Relaxed structures: PdNb2S6

Sheets with different numbers of layers were taken from layered PdNb2S6, stacked as in the bulk. Each sheet stands free in vacuum, and its atoms and in-plane lattice relaxed.

PdNb2S6 (C2/m), relaxed in vdW-DF-cx (SIESTA):
{"group": "C2/m", "cell": {"a": 11.707, "b": 3.239, "c": 9.87, "beta": 115.14}, "sites": [["Nb", "4i", 0.1824, 0.5, 0.2902], ["Pd", "2a", 0, 0, 0], ["S", "4i", 0.0073, 0, 0.2423], ["S", "4i", 0.1576, 0.5, 0.5407], ["S", "4i", 0.2212, 0, 0.1243]]}

A sheet of PdNb2S6 (C2/m), 1 layer, relaxed in vdW-DF-cx (SIESTA):
9
Lattice="9.182 -0.0003 0 -0.5698 3.1844 0 0 0 16.642" pbc="T T F"
S 1.423 0.255 6.465
S 4.33 0.775 7.029
S 6.688 2.84 7.015
Nb 2.365 2.066 7.875
Pd 0 0 8.321
Nb 6.247 1.118 8.767
S 1.924 0.344 9.627
S 4.282 2.409 9.613
S 7.189 2.929 10.177

A sheet of PdNb2S6 (C2/m), 2 layers, relaxed in vdW-DF-cx (SIESTA):
18
Lattice="9.2042 0.0027 0 -0.5701 3.1863 0 0 0 22.4601" pbc="T T F"
S 1.422 0.254 6.507
S 6.713 2.845 7.043
S 4.335 0.776 7.056
Nb 2.373 2.069 7.907
Pd -0.001 0 8.364
Nb 6.253 1.119 8.786
S 4.291 2.412 9.647
S 1.934 0.346 9.658
S 7.188 2.93 10.196
S 0.136 1.669 12.264
S 5.961 1.067 12.802
S 3.033 2.187 12.813
Nb 1.641 0.294 13.674
Pd 7.895 1.413 14.096
Nb 4.951 2.53 14.554
S 3.56 0.637 15.404
S 0.611 1.753 15.417
S 6.473 1.158 15.953
